Relaxed structures: BaMg2Bi2

One point defect at a time was put into BaMg2Bi2: Mg vacancy; Ba vacancy; Bi vacancy. The perfect cell has 45 atoms. Its lattice was held, and the atoms relaxed.

BaMg2Bi2 (I4/mmm), relaxed in r2SCAN+SOC:
{"group": "I4/mmm", "cell": {"a": 4.648, "c": 15.072}, "sites": [["Ba", "2a", 0, 0, 0], ["Bi", "4e", 0, 0, 0.3709], ["Mg", "4d", 0, 0.5, 0.25]]}

A neutral Mg vacancy in BaMg2Bi2 (I4/mmm), 45-atom cell, relaxed in r2SCAN:
{"group": "I-4m2", "cell": {"a": 13.954, "c": 15.08}, "sites": [["Ba", "2b", 0, 0, 0.5], ["Ba", "8g", 0.1667, 0.1667, 0], ["Ba", "8i", 0, 0.3344, 0.5039], ["Bi", "4e", 0, 0, 0.1281], ["Bi", "8i", 0, 0.333, 0.1293], ["Bi", "8i", 0, 0.3331, 0.8773], ["Bi", "16j", 0.165, 0.1684, 0.6297], ["Mg", "2c", 0, 0.5, 0.25], ["Mg", "8h", 0.158, 0.342, 0.75], ["Mg", "8h", 0.1687, 0.3313, 0.25], ["Mg", "8i", 0, 0.1655, 0.2515], ["Mg", "8i", 0, 0.1697, 0.7546]]}

A neutral Mg vacancy in BaMg2Bi2 (I4/mmm), 45-atom cell, relaxed in PBEsol:
{"group": "I-4m2", "cell": {"a": 13.855, "c": 14.761}, "sites": [["Ba", "2b", 0, 0, 0.5], ["Ba", "8g", 0.1672, 0.1672, 0], ["Ba", "8i", 0, 0.3333, 0.5015], ["Bi", "4e", 0, 0, 0.1234], ["Bi", "8i", 0, 0.333, 0.1247], ["Bi", "8i", 0, 0.3351, 0.8815], ["Bi", "16j", 0.1646, 0.1687, 0.6257], ["Mg", "2c", 0, 0.5, 0.25], ["Mg", "8h", 0.1577, 0.3423, 0.75], ["Mg", "8h", 0.169, 0.331, 0.25], ["Mg", "8i", 0, 0.1652, 0.2517], ["Mg", "8i", 0, 0.1702, 0.7556]]}

A neutral Mg vacancy in BaMg2Bi2 (I4/mmm), 45-atom cell, relaxed in r2SCAN+SOC:
{"group": "I-4m2", "cell": {"a": 13.945, "c": 15.072}, "sites": [["Ba", "2b", 0, 0, 0.5], ["Ba", "8g", 0.1662, 0.1662, 0], ["Ba", "8i", 0, 0.3351, 0.504], ["Bi", "4e", 0, 0, 0.129], ["Bi", "8i", 0, 0.3324, 0.1303], ["Bi", "8i", 0, 0.3327, 0.8764], ["Bi", "16j", 0.1649, 0.1686, 0.6296], ["Mg", "2c", 0, 0.5, 0.25], ["Mg", "8h", 0.1578, 0.3422, 0.75], ["Mg", "8h", 0.1687, 0.3313, 0.25], ["Mg", "8i", 0, 0.1657, 0.2519], ["Mg", "8i", 0, 0.1698, 0.7542]]}

A neutral Ba vacancy in BaMg2Bi2 (I4/mmm), 45-atom cell, relaxed in r2SCAN:
{"group": "I4/mmm", "cell": {"a": 13.954, "c": 15.08}, "sites": [["Ba", "8h", 0.1664, 0.1664, 0.5], ["Ba", "8i", 0, 0.3246, 0], ["Bi", "4e", 0, 0, 0.3694], ["Bi", "16m", 0.1675, 0.1675, 0.1272], ["Bi", "16n", 0, 0.3331, 0.3714], ["Mg", "4d", 0, 0.5, 0.25], ["Mg", "16k", 0.1674, 0.3326, 0.25], ["Mg", "16n", 0, 0.1662, 0.2468]]}

A neutral Ba vacancy in BaMg2Bi2 (I4/mmm), 45-atom cell, relaxed in PBEsol:
{"group": "I4/mmm", "cell": {"a": 13.855, "c": 14.761}, "sites": [["Ba", "8h", 0.1661, 0.1661, 0.5], ["Ba", "8i", 0, 0.3277, 0], ["Bi", "4e", 0, 0, 0.3737], ["Bi", "16m", 0.1671, 0.1671, 0.1223], ["Bi", "16n", 0, 0.3329, 0.3756], ["Mg", "4d", 0, 0.5, 0.25], ["Mg", "16k", 0.1676, 0.3324, 0.25], ["Mg", "16n", 0, 0.1662, 0.2467]]}

A neutral Ba vacancy in BaMg2Bi2 (I4/mmm), 45-atom cell, relaxed in r2SCAN+SOC:
{"group": "I4/mmm", "cell": {"a": 13.945, "c": 15.072}, "sites": [["Ba", "8h", 0.1667, 0.1667, 0.5], ["Ba", "8i", 0, 0.3231, 0], ["Bi", "4e", 0, 0, 0.3699], ["Bi", "16m", 0.1672, 0.1672, 0.1282], ["Bi", "16n", 0, 0.3334, 0.3713], ["Mg", "4d", 0, 0.5, 0.25], ["Mg", "16k", 0.1677, 0.3323, 0.25], ["Mg", "16n", 0, 0.1664, 0.2476]]}

A neutral Bi vacancy in BaMg2Bi2 (I4/mmm), 45-atom cell, relaxed in r2SCAN:
{"group": "I4mm", "cell": {"a": 13.954, "c": 15.08}, "sites": [["Ba", "2a", 0, 0, 0.6648], ["Ba", "8c", 0.1721, 0.1721, 0.1741], ["Ba", "8d", 0, 0.3317, 0.6668], ["Bi", "2a", 0, 0, 0.2792], ["Bi", "8c", 0.1641, 0.1641, 0.5335], ["Bi", "8c", 0.1661, 0.1661, 0.7941], ["Bi", "8d", 0, 0.3241, 0.0407], ["Bi", "8d", 0, 0.3386, 0.2977], ["Mg", "4b", 0, 0.5, 0.4235], ["Mg", "8d", 0, 0.1595, 0.915], ["Mg", "8d", 0, 0.1665, 0.4095], ["Mg", "16e", 0.1652, 0.3319, 0.9177]]}

A neutral Bi vacancy in BaMg2Bi2 (I4/mmm), 45-atom cell, relaxed in PBEsol:
{"group": "I4mm", "cell": {"a": 13.855, "c": 14.761}, "sites": [["Ba", "2a", 0, 0, 0.6654], ["Ba", "8c", 0.1717, 0.1717, 0.1753], ["Ba", "8d", 0, 0.3315, 0.6657], ["Bi", "2a", 0, 0, 0.273], ["Bi", "8c", 0.1639, 0.1639, 0.5371], ["Bi", "8c", 0.1655, 0.1655, 0.7897], ["Bi", "8d", 0, 0.3234, 0.0458], ["Bi", "8d", 0, 0.34, 0.2938], ["Mg", "4b", 0, 0.5, 0.4255], ["Mg", "8d", 0, 0.1594, 0.9161], ["Mg", "8d", 0, 0.1663, 0.4082], ["Mg", "16e", 0.1646, 0.3316, 0.9177]]}

A neutral Bi vacancy in BaMg2Bi2 (I4/mmm), 45-atom cell, relaxed in r2SCAN+SOC:
{"group": "I4mm", "cell": {"a": 13.945, "c": 15.072}, "sites": [["Ba", "2a", 0, 0, 0.6652], ["Ba", "8c", 0.1718, 0.1718, 0.1729], ["Ba", "8d", 0, 0.3316, 0.6674], ["Bi", "2a", 0, 0, 0.2786], ["Bi", "8c", 0.1642, 0.1642, 0.5333], ["Bi", "8c", 0.1659, 0.1659, 0.7942], ["Bi", "8d", 0, 0.3248, 0.0403], ["Bi", "8d", 0, 0.3384, 0.2976], ["Mg", "4b", 0, 0.5, 0.4233], ["Mg", "8d", 0, 0.1584, 0.9169], ["Mg", "8d", 0, 0.1663, 0.4094], ["Mg", "16e", 0.165, 0.3318, 0.9174]]}
